SrZnSb (P63/mmc)

This crystal was built from SrPdSb (P63/mmc) by replacing Pd by Zn.

The geometry is from r2SCAN (our DFT code, 500 eV cutoff) under symmetry constraints. Values from PBEsol (our DFT code) follow a separate relaxation.

Computing times, on virtual CPUs of a shared AMD EPYC server
Method | k-points | One run
r2SCAN (our DFT code) | 10×10×4 | 46 s on 1 CPU
PBEsol (our DFT code) | 10×10×4 | 26 s on 1 CPU
r2SCAN+rVV10 (VASP) | 10×10×4 | not given
HSE06 (our DFT code) | 8×8×3 | 32 s on 4 CPUs
One run is the wall time to compute the 6-atom cell from scratch, at fixed geometry with those k-points, plus any analysis of its bands, orbitals and charges, which differs between methods.

A machine-learned potential finds that this structure, once disturbed, distorts and gains at least 22 meV per atom. The plasma energy is the unscreened one, from the bands' slopes on the Fermi surface, which was sampled on a fine grid of its own, and not on the k-mesh. It is not the plasmon's energy, which is shifted by transitions between bands. Among metals that have been measured, Drude fits to optical data mostly come within 10% of such values for simple and noble metals. They are up to about 40% lower for transition metals and their compounds, and lower still for strongly correlated ones. The mean over directions is a root mean square, and can be far from the value in any one direction: here the values in the basal plane and along c differ by a factor of up to 1.7. The product ρλ of resistivity and mean free path follows from the Fermi surface alone, which was sampled on a fine grid of its own, and not on the k-mesh. It assumes one mean free path λ for all electrons, and gives neither ρ nor λ by itself. The smaller it is, the less resistivity a thin film's or wire's surfaces add. As a guide to real films it is rough: among metals that have been measured, fits to resistivity against thickness match it for some, and are larger for most, at times tenfold. The mean over directions is a harmonic one, and can be far from the value in any one direction: here the values in the basal plane and along c differ by a factor of up to 2.4.

The crystal is hexagonal (P63/mmc). Its primitive cell in POSCAR format:
SrZnSb
1.0
4.5024 0 0
-2.2512 3.8992 0
0 0 9.4507
Sr Zn Sb
2 2 2
Direct
0 0 0
0 0 0.5
0.3333 0.6667 0.25
0.6667 0.3333 0.75
0.3333 0.6667 0.75
0.6667 0.3333 0.25

Method | Formation energy (eV/atom) | Volume per atom (Å³) | Drude plasma energy (mean over directions), in eV | Resistivity times mean free path, ρλ (mean over directions), in 10⁻¹⁶ Ω m²
r2SCAN | −0.683 | 27.65 | 3.95 | 19.7
PBEsol | −0.580 | 26.66 | 4.02 | 18.6

It has no band gap in r2SCAN, and the states at the Fermi level are mainly Sr d and Zn p. It has none in HSE06 either.

At 0 K, PBEsol finds it unstable, with imaginary vibration at the zone centre (down to 51i cm⁻¹).